Relaxed structures: BaSrCu

In BaSrCu, one Cu atom in 12 (site 2 of 2) was replaced by Zn or Au. All runs used one cell of 36 atoms, in which the atoms and the lattice relaxed.

BaSrCu (P1), relaxed in PBEsol:
36
Lattice="7.4075 8.6129 0.0513 2.5815 -8.6551 -7.6248 -4.9171 8.6498 -7.6527" pbc="T T T"
Ba 2.557 -0.023 -11.656
Ba 2.542 4.297 -11.652
Sr -1.097 2.145 -11.63
Sr 6.326 6.438 -11.582
Sr -1.112 6.464 -11.626
Ba 2.527 8.617 -11.648
Cu 1.21 -2.173 -9.657
Cu 0.093 -0.011 -9.66
Cu 1.195 2.146 -9.653
Cu 0.077 4.309 -9.656
Cu 0.062 8.629 -9.652
Cu 7.515 4.283 -9.613
Cu 1.18 6.466 -9.649
Cu 1.165 10.785 -9.645
Ba 2.563 -4.325 -7.657
Sr 6.301 -2.185 -7.677
Ba 2.548 -0.005 -7.653
Sr 6.286 2.134 -7.673
Sr -1.152 2.161 -7.717
Sr -1.167 6.48 -7.713
Sr 6.271 6.454 -7.669
Sr -1.183 10.8 -7.709
Ba 2.533 4.315 -7.649
Ba 2.518 8.634 -7.645
Ba 2.503 12.954 -7.641
Ba 0.006 -0.007 -4.039
Sr 3.79 2.134 -3.969
Ba -0.009 4.313 -4.035
Ba 7.428 4.287 -3.991
Sr 3.775 6.454 -3.965
Sr 3.759 10.773 -3.962
Cu 4.964 4.298 -1.996
Cu 6.067 6.455 -1.988
Cu 4.949 8.618 -1.992
Cu 6.052 10.775 -1.984
Ba -0.003 0.011 -0.036

BaSrCu (P1), relaxed in r2SCAN:
36
Lattice="7.7316 8.7025 0.0696 2.6775 -8.7461 -7.7587 -5.1746 8.761 -7.8354" pbc="T T T"
Sr -1.105 2.184 -11.891
Sr -1.125 6.553 -11.892
Ba 2.689 -0.004 -11.823
Ba 2.669 4.365 -11.825
Sr 6.647 6.519 -11.82
Ba 2.649 8.733 -11.826
Cu 0.104 -0.001 -9.865
Cu 0.084 4.367 -9.866
Cu 0.064 8.736 -9.867
Cu 1.172 -2.187 -9.828
Cu 8.924 2.148 -9.757
Cu 1.152 2.182 -9.829
Cu 7.856 4.333 -9.794
Cu 1.132 6.55 -9.83
Cu 1.112 10.918 -9.831
Sr 6.499 -2.213 -7.866
Sr -1.293 2.189 -7.939
Sr 6.479 2.155 -7.867
Sr 6.459 6.524 -7.868
Sr -1.313 6.558 -7.94
Sr -1.333 10.926 -7.941
Ba 2.581 -4.369 -7.78
Ba 2.561 -0.001 -7.781
Ba 2.541 4.367 -7.783
Ba 2.521 8.736 -7.784
Ba 2.501 13.104 -7.785
Ba 10.333 -0.035 -7.709
Ba 0.052 0.006 -4.062
Sr 4.029 2.16 -4.058
Ba 0.032 4.374 -4.064
Sr 4.009 6.528 -4.059
Sr 3.989 10.896 -4.06
Ba 7.804 4.34 -3.992
Cu 5.218 4.343 -2.033
Cu 6.266 6.525 -1.997
Cu 5.198 8.711 -2.034

Zn substituting for Cu (site 2 of 2) in BaSrCu (P1), 1 in 12, spin-polarized, relaxed in PBEsol:
36
Lattice="7.4109 8.6306 0.0637 2.5561 -8.6608 -7.6243 -4.9267 8.662 -7.6792" pbc="T T T"
Ba 2.576 -0.079 -11.694
Ba 2.561 4.374 -11.702
Ba 2.465 8.653 -11.701
Sr -1.138 2.156 -11.635
Sr -1.16 6.458 -11.619
Sr 6.298 6.489 -11.586
Cu 1.192 -2.188 -9.67
Cu 0.128 -0.001 -9.657
Cu 0.107 4.32 -9.655
Cu 1.166 6.496 -9.675
Cu 0.031 8.648 -9.658
Cu 1.138 10.807 -9.662
Zn 1.307 2.156 -9.644
Cu 7.464 4.304 -9.616
Ba 2.529 -4.354 -7.673
Sr 6.271 -2.188 -7.671
Sr 6.21 2.148 -7.695
Sr -1.166 2.169 -7.701
Sr -1.175 6.497 -7.716
Sr 6.26 6.485 -7.668
Ba 2.526 8.663 -7.689
Sr -1.175 10.811 -7.688
Ba 2.522 12.988 -7.691
Ba 2.555 -0.081 -7.605
Ba 2.549 4.408 -7.622
Ba -0.04 4.297 -4.058
Ba -0.032 -0.018 -4.047
Ba 7.38 4.295 -4.017
Sr 3.753 6.469 -3.957
Sr 3.728 10.801 -3.976
Sr 3.745 2.14 -3.937
Cu 4.956 4.308 -1.974
Cu 6.053 6.471 -1.987
Cu 4.922 8.632 -1.99
Cu 6.016 10.795 -1.99
Ba 7.389 8.647 0.016

Zn substituting for Cu (site 2 of 2) in BaSrCu (P1), 1 in 12, spin-polarized, relaxed in r2SCAN (doubtful):
36
Lattice="7.7995 8.7464 0.1306 2.6085 -8.7653 -7.7366 -5.2272 8.756 -7.8474" pbc="T T T"
Ba 2.619 -0.069 -11.856
Sr -1.249 2.18 -11.87
Ba 2.603 4.399 -11.864
Sr -1.241 6.54 -11.833
Ba 2.552 8.744 -11.833
Sr 6.582 6.566 -11.731
Cu 1.093 -2.209 -9.829
Cu 0.081 -0.009 -9.845
Zn 1.183 2.178 -9.813
Cu 0.07 4.368 -9.829
Cu 1.08 6.564 -9.817
Cu 0.033 8.747 -9.826
Cu 1.066 10.936 -9.812
Cu 8.878 2.174 -9.704
Cu 7.837 4.364 -9.723
Sr -1.339 2.186 -7.865
Sr -1.316 6.569 -7.868
Ba 2.547 -4.397 -7.775
Sr 6.504 -2.207 -7.754
Sr 6.483 2.177 -7.755
Sr 6.495 6.559 -7.755
Ba 2.549 8.76 -7.764
Sr -1.31 10.943 -7.837
Ba 2.545 13.135 -7.774
Ba 2.587 -0.067 -7.724
Ba 2.577 4.431 -7.726
Ba -0.042 0 -4.118
Ba -0.042 4.364 -4.114
Sr 3.976 2.172 -3.973
Ba 7.767 4.366 -3.993
Sr 3.984 6.558 -3.991
Sr 3.967 10.943 -3.996
Cu 5.256 4.369 -1.976
Cu 6.282 6.56 -1.971
Cu 5.237 8.75 -1.988
Ba 7.742 8.744 0.082

Au substituting for Cu (site 2 of 2) in BaSrCu (P1), 1 in 12, relaxed in PBEsol:
36
Lattice="7.3815 8.6665 0.0401 2.603 -8.7245 -7.6408 -4.8932 8.7062 -7.6329" pbc="T T T"
Ba 2.571 -0.073 -11.683
Ba 2.544 4.368 -11.683
Ba 2.525 8.69 -11.664
Sr -1.076 2.148 -11.618
Sr 6.308 6.438 -11.59
Sr -1.112 6.531 -11.614
Cu 1.229 -2.239 -9.662
Cu 0.062 -0.111 -9.662
Au 1.332 2.15 -9.654
Cu 0.04 4.418 -9.654
Cu 1.192 6.54 -9.652
Cu 7.506 4.271 -9.626
Cu 0.079 8.705 -9.648
Cu 1.182 10.863 -9.643
Ba 2.596 -4.392 -7.669
Sr 6.325 -2.22 -7.7
Sr 6.29 2.124 -7.686
Sr -1.1 2.168 -7.703
Sr -1.147 6.546 -7.704
Sr 6.28 6.457 -7.667
Ba 2.554 8.702 -7.663
Sr -1.148 10.872 -7.696
Ba 2.541 13.03 -7.651
Ba 2.583 -0.071 -7.649
Ba 2.556 4.381 -7.641
Ba -0.004 -0.004 -4.036
Sr 3.774 2.159 -3.976
Ba -0.029 4.328 -4.032
Ba 7.416 4.314 -4.01
Sr 3.761 6.49 -3.963
Sr 3.728 10.829 -3.957
Cu 4.964 4.327 -2.003
Cu 6.057 6.493 -1.999
Cu 4.932 8.663 -1.994
Cu 6.024 10.83 -1.986
Ba 0.004 0.002 -0.025

Au substituting for Cu (site 2 of 2) in BaSrCu (P1), 1 in 12, relaxed in r2SCAN:
36
Lattice="7.7113 8.7417 0.074 2.6967 -8.8101 -7.7871 -5.1652 8.7981 -7.8191" pbc="T T T"
Ba 2.685 -0.055 -11.863
Sr -1.095 2.178 -11.892
Ba 2.657 4.411 -11.858
Sr -1.13 6.605 -11.889
Sr 6.623 6.493 -11.821
Ba 2.644 8.785 -11.836
Cu 0.054 -0.12 -9.876
Cu 0.027 4.47 -9.87
Cu 0.07 8.794 -9.864
Cu 1.186 -2.262 -9.842
Cu 8.923 2.116 -9.772
Au 1.269 2.173 -9.837
Cu 7.848 4.3 -9.802
Cu 1.137 6.609 -9.832
Cu 1.121 10.973 -9.824
Sr 6.525 -2.253 -7.885
Sr 6.492 2.129 -7.87
Sr -1.258 2.181 -7.932
Sr 6.463 6.504 -7.857
Sr -1.31 6.605 -7.937
Sr -1.314 10.977 -7.93
Ba 2.612 -4.44 -7.805
Ba 2.588 -0.069 -7.792
Ba 2.552 4.413 -7.781
Ba 2.543 8.781 -7.794
Ba 2.525 13.153 -7.782
Ba 10.342 -0.073 -7.726
Ba 0.043 0.002 -4.064
Sr 4.021 2.182 -4.066
Ba 0.004 4.381 -4.067
Ba 7.804 4.36 -3.996
Sr 3.995 6.554 -4.046
Sr 3.963 10.929 -4.044
Cu 5.223 4.364 -2.034
Cu 6.264 6.55 -1.994
Cu 5.187 8.739 -2.024
